Relaxed structures: Ba2HfSe4

Films of Ba2HfSe4 with (100) faces were cut to different thicknesses. Each has the bulk's composition, and bare surfaces. Indices refer to the conventional cell of the ordered crystal (I4/mmm). The in-plane lattice was held at the bulk's, and all atoms relaxed.

Ba2HfSe4 (I4/mmm), relaxed in HSE06:
{"group": "I4/mmm", "cell": {"a": 5.166, "c": 16.365}, "sites": [["Ba", "4e", 0, 0, 0.3587], ["Hf", "2a", 0, 0, 0], ["Se", "4c", 0, 0.5, 0], ["Se", "4e", 0, 0, 0.1639]]}

Ba2HfSe4 (I4/mmm), relaxed in r2SCAN:
{"group": "I4/mmm", "cell": {"a": 5.162, "c": 16.422}, "sites": [["Ba", "4e", 0, 0, 0.3585], ["Hf", "2a", 0, 0, 0], ["Se", "4c", 0, 0.5, 0], ["Se", "4e", 0, 0, 0.1638]]}

Ba2HfSe4 (I4/mmm), relaxed in r2SCAN+D3(BJ):
{"group": "I4/mmm", "cell": {"a": 5.136, "c": 16.336}, "sites": [["Ba", "4e", 0, 0, 0.3584], ["Hf", "2a", 0, 0, 0], ["Se", "4c", 0, 0.5, 0], ["Se", "4e", 0, 0, 0.1643]]}

The (100) surface of Ba2HfSe4 (I4/mmm), 5.1 Å film, relaxed in HSE06:
14
Lattice="5.1675 0 0 0 16.3591 0 0 0 15.5529" pbc="T T F"
Se 0 0 5.982
Se 0 8.18 6.516
Ba 2.584 2.383 6.825
Se 2.584 5.563 6.771
Se 2.584 10.796 6.771
Ba 2.584 13.976 6.825
Hf 2.584 8.18 7.054
Hf 0 0 8.499
Ba 0 5.796 8.728
Ba 0 10.563 8.728
Se 0 2.617 8.782
Se 0 13.743 8.782
Se 2.584 0 9.037
Se 2.584 8.18 9.571

The (100) surface of Ba2HfSe4 (I4/mmm), 5.1 Å film, relaxed in PBEsol:
14
Lattice="5.11 0 0 0 16.1618 0 0 0 15.5529" pbc="T T F"
Se 0 0 6.002
Se 0 8.081 6.502
Ba 2.555 2.34 6.83
Se 2.555 5.477 6.779
Se 2.555 10.685 6.779
Ba 2.555 13.821 6.83
Hf 2.555 8.081 7.042
Hf 0 0 8.511
Ba 0 5.741 8.723
Ba 0 10.421 8.723
Se 0 2.604 8.774
Se 0 13.558 8.774
Se 2.555 0 9.051
Se 2.555 8.081 9.551

The (100) surface of Ba2HfSe4 (I4/mmm), 5.1 Å film, relaxed in r2SCAN:
14
Lattice="5.1623 0 0 0 16.422 0 0 0 15.5529" pbc="T T F"
Se 0 0 5.975
Se 0 8.211 6.527
Ba 2.581 2.398 6.807
Se 2.581 5.588 6.775
Se 2.581 10.834 6.775
Ba 2.581 14.024 6.807
Hf 2.581 8.211 7.061
Hf 0 0 8.492
Ba 0 5.813 8.745
Ba 0 10.609 8.745
Se 0 2.623 8.778
Se 0 13.799 8.778
Se 2.581 0 9.026
Se 2.581 8.211 9.578

The (100) surface of Ba2HfSe4 (I4/mmm), 7.7 Å film, relaxed in HSE06:
21
Lattice="5.1675 0 0 0 16.3591 0 0 0 18.1058" pbc="T T F"
Se 0 8.18 6.166
Se 0 0 6.353
Hf 2.584 8.18 6.569
Se 2.584 5.521 6.692
Se 2.584 10.838 6.692
Ba 2.584 2.389 6.818
Ba 2.584 13.97 6.818
Hf 0 0 9.053
Se 2.584 0 9.053
Se 0 2.685 9.053
Ba 0 5.943 9.053
Se 2.584 8.18 9.053
Ba 0 10.416 9.053
Se 0 13.674 9.053
Ba 2.584 2.389 11.288
Ba 2.584 13.97 11.288
Se 2.584 5.521 11.413
Se 2.584 10.838 11.413
Hf 2.584 8.18 11.537
Se 0 0 11.753
Se 0 8.18 11.94

The (100) surface of Ba2HfSe4 (I4/mmm), 7.7 Å film, relaxed in PBEsol:
21
Lattice="5.11 0 0 0 16.1618 0 0 0 18.1058" pbc="T T F"
Se 0 8.081 6.178
Se 0 0 6.369
Hf 2.555 8.081 6.591
Se 2.555 5.436 6.742
Se 2.555 10.725 6.742
Ba 2.555 2.343 6.85
Ba 2.555 13.819 6.85
Hf 0 0 9.053
Se 2.555 0 9.053
Se 0 2.669 9.053
Ba 0 5.879 9.053
Se 2.555 8.081 9.053
Ba 0 10.283 9.053
Se 0 13.493 9.053
Ba 2.555 2.343 11.256
Ba 2.555 13.819 11.256
Se 2.555 5.436 11.364
Se 2.555 10.725 11.364
Hf 2.555 8.081 11.515
Se 0 0 11.737
Se 0 8.081 11.927

The (100) surface of Ba2HfSe4 (I4/mmm), 7.7 Å film, relaxed in r2SCAN:
21
Lattice="5.1623 0 0 0 16.422 0 0 0 18.1058" pbc="T T F"
Se 0 8.211 6.157
Se 0 0 6.349
Hf 2.581 8.211 6.572
Se 2.581 5.543 6.692
Se 2.581 10.879 6.692
Ba 2.581 2.399 6.809
Ba 2.581 14.023 6.809
Hf 0 0 9.053
Se 2.581 0 9.053
Se 0 2.692 9.053
Ba 0 5.957 9.053
Se 2.581 8.211 9.053
Ba 0 10.465 9.053
Se 0 13.73 9.053
Ba 2.581 2.399 11.297
Ba 2.581 14.023 11.297
Se 2.581 5.543 11.414
Se 2.581 10.879 11.414
Hf 2.581 8.211 11.534
Se 0 0 11.757
Se 0 8.211 11.949

The (100) surface of Ba2HfSe4 (I4/mmm), 10.2 Å film, relaxed in HSE06:
28
Lattice="5.1675 0 0 0 16.3591 0 0 0 20.6587" pbc="T T F"
Se 0 0 6.168
Se 0 8.18 6.247
Se 2.584 5.537 6.67
Hf 2.584 8.18 6.702
Se 2.584 10.823 6.67
Ba 2.584 2.406 6.873
Ba 2.584 13.954 6.873
Hf 0 0 8.735
Ba 0 5.914 8.799
Ba 0 10.445 8.799
Se 0 2.678 8.909
Se 0 13.681 8.909
Se 2.584 0 9.121
Se 2.584 8.18 9.185
Se 0 0 11.474
Se 0 8.18 11.538
Se 2.584 5.501 11.75
Se 2.584 10.858 11.75
Ba 2.584 2.265 11.859
Hf 2.584 8.18 11.923
Ba 2.584 14.094 11.859
Ba 0 5.774 13.786
Ba 0 10.585 13.786
Hf 0 0 13.957
Se 0 2.643 13.989
Se 0 13.716 13.989
Se 2.584 0 14.411
Se 2.584 8.18 14.49

The (100) surface of Ba2HfSe4 (I4/mmm), 10.2 Å film, relaxed in PBEsol:
28
Lattice="5.11 0 0 0 16.1618 0 0 0 20.6587" pbc="T T F"
Se 0 0 6.224
Se 0 8.081 6.268
Se 2.555 5.45 6.736
Hf 2.555 8.081 6.721
Se 2.555 10.712 6.736
Ba 2.555 2.361 6.939
Ba 2.555 13.801 6.939
Hf 0 0 8.782
Ba 0 5.853 8.839
Ba 0 10.309 8.839
Se 0 2.663 8.959
Se 0 13.498 8.959
Se 2.555 0 9.177
Se 2.555 8.081 9.189
Se 0 0 11.47
Se 0 8.081 11.482
Se 2.555 5.417 11.699
Se 2.555 10.744 11.699
Ba 2.555 2.228 11.82
Ba 2.555 13.933 11.82
Hf 2.555 8.081 11.877
Ba 0 5.72 13.72
Ba 0 10.442 13.72
Hf 0 0 13.938
Se 0 2.631 13.923
Se 0 13.531 13.923
Se 2.555 0 14.391
Se 2.555 8.081 14.434

The (100) surface of Ba2HfSe4 (I4/mmm), 10.2 Å film, relaxed in r2SCAN:
28
Lattice="5.1623 0 0 0 16.422 0 0 0 20.6587" pbc="T T F"
Se 0 0 6.177
Se 0 8.211 6.248
Se 2.581 5.559 6.681
Hf 2.581 8.211 6.704
Se 2.581 10.863 6.681
Ba 2.581 2.423 6.866
Ba 2.581 13.999 6.866
Hf 0 0 8.746
Ba 0 5.934 8.833
Ba 0 10.488 8.833
Se 0 2.687 8.932
Se 0 13.735 8.932
Se 2.581 0 9.106
Se 2.581 8.211 9.183
Se 0 0 11.476
Se 0 8.211 11.553
Se 2.581 5.524 11.726
Se 2.581 10.898 11.726
Ba 2.581 2.277 11.826
Ba 2.581 14.145 11.826
Hf 2.581 8.211 11.913
Ba 0 5.788 13.793
Ba 0 10.634 13.793
Hf 0 0 13.955
Se 0 2.652 13.978
Se 0 13.77 13.978
Se 2.581 0 14.41
Se 2.581 8.211 14.481

The (100) surface of Ba2HfSe4 (I4/mmm), 12.8 Å film, relaxed in HSE06:
35
Lattice="5.1675 0 0 0 16.3591 0 0 0 23.2116" pbc="T T F"
Se 0 8.18 6.121
Se 0 0 6.282
Hf 2.584 8.18 6.55
Se 2.584 5.53 6.673
Se 2.584 10.829 6.673
Ba 2.584 2.398 6.892
Ba 2.584 13.961 6.892
Hf 0 0 8.894
Ba 0 5.92 8.908
Ba 0 10.439 8.908
Se 0 2.683 9.009
Se 2.584 8.18 9.038
Se 0 13.676 9.009
Se 2.584 0 9.121
Se 0 0 11.606
Ba 2.584 2.313 11.606
Se 2.584 5.492 11.606
Se 0 8.18 11.606
Hf 2.584 8.18 11.606
Se 2.584 10.867 11.606
Ba 2.584 14.046 11.606
Se 2.584 0 14.09
Se 0 2.683 14.202
Se 2.584 8.18 14.174
Se 0 13.676 14.202
Hf 0 0 14.318
Ba 0 5.92 14.304
Ba 0 10.439 14.304
Ba 2.584 2.398 16.32
Ba 2.584 13.961 16.32
Se 2.584 5.53 16.539
Se 2.584 10.829 16.539
Hf 2.584 8.18 16.662
Se 0 0 16.929
Se 0 8.18 17.091

The (100) surface of Ba2HfSe4 (I4/mmm), 12.8 Å film, relaxed in PBEsol:
35
Lattice="5.11 0 0 0 16.1618 0 0 0 23.2116" pbc="T T F"
Se 0 8.081 6.154
Se 0 0 6.332
Hf 2.555 8.081 6.593
Se 2.555 5.449 6.77
Se 2.555 10.713 6.77
Ba 2.555 2.355 6.965
Ba 2.555 13.807 6.965
Hf 0 0 8.93
Ba 0 5.856 8.97
Ba 0 10.305 8.97
Se 0 2.667 9.058
Se 2.555 8.081 9.067
Se 0 13.495 9.058
Se 2.555 0 9.17
Se 0 0 11.606
Ba 2.555 2.277 11.606
Se 2.555 5.406 11.606
Se 0 8.081 11.606
Hf 2.555 8.081 11.606
Se 2.555 10.756 11.606
Ba 2.555 13.884 11.606
Se 2.555 0 14.042
Se 2.555 8.081 14.145
Se 0 2.667 14.153
Ba 0 5.856 14.241
Ba 0 10.305 14.241
Se 0 13.495 14.153
Hf 0 0 14.282
Ba 2.555 2.355 16.247
Ba 2.555 13.807 16.247
Se 2.555 5.449 16.442
Se 2.555 10.713 16.442
Hf 2.555 8.081 16.619
Se 0 0 16.879
Se 0 8.081 17.058

The (100) surface of Ba2HfSe4 (I4/mmm), 12.8 Å film, relaxed in r2SCAN:
35
Lattice="5.1623 0 0 0 16.422 0 0 0 23.2116" pbc="T T F"
Se 0 8.211 6.116
Se 0 0 6.284
Hf 2.581 8.211 6.555
Se 2.581 5.553 6.678
Se 2.581 10.869 6.678
Ba 2.581 2.41 6.882
Ba 2.581 14.012 6.882
Hf 0 0 8.899
Ba 0 5.934 8.924
Ba 0 10.488 8.924
Se 0 2.691 9.019
Se 2.581 8.211 9.04
Se 0 13.731 9.019
Se 2.581 0 9.112
Se 0 0 11.606
Ba 2.581 2.323 11.606
Se 2.581 5.514 11.606
Se 0 8.211 11.606
Hf 2.581 8.211 11.606
Se 2.581 10.908 11.606
Ba 2.581 14.099 11.606
Se 2.581 0 14.1
Se 0 2.691 14.192
Se 2.581 8.211 14.171
Se 0 13.731 14.192
Hf 0 0 14.313
Ba 0 5.934 14.288
Ba 0 10.488 14.288
Ba 2.581 2.41 16.33
Ba 2.581 14.012 16.33
Se 2.581 5.553 16.533
Se 2.581 10.869 16.533
Hf 2.581 8.211 16.656
Se 0 0 16.928
Se 0 8.211 17.096

The (100) surface of Ba2HfSe4 (I4/mmm), 12.8 Å film, relaxed in r2SCAN+D3(BJ):
35
Lattice="5.1358 0 0 0 16.3357 0 0 0 23.2116" pbc="T T F"
Se 0 8.168 6.105
Se 0 0 6.299
Hf 2.568 8.168 6.562
Se 2.568 5.516 6.708
Se 2.568 10.819 6.708
Ba 2.568 2.393 6.896
Ba 2.568 13.942 6.896
Hf 0 0 8.915
Se 0 2.684 9.043
Ba 0 5.901 8.951
Se 2.568 8.168 9.048
Ba 0 10.434 8.951
Se 0 13.652 9.043
Se 2.568 0 9.129
Se 0 0 11.606
Ba 2.568 2.312 11.606
Se 2.568 5.477 11.606
Se 0 8.168 11.606
Hf 2.568 8.168 11.606
Se 2.568 10.858 11.606
Ba 2.568 14.024 11.606
Se 2.568 0 14.082
Se 0 2.684 14.168
Se 2.568 8.168 14.164
Se 0 13.652 14.168
Hf 0 0 14.297
Ba 0 5.901 14.26
Ba 0 10.434 14.26
Ba 2.568 2.393 16.315
Ba 2.568 13.942 16.315
Se 2.568 5.516 16.504
Se 2.568 10.819 16.504
Hf 2.568 8.168 16.65
Se 0 0 16.913
Se 0 8.168 17.106
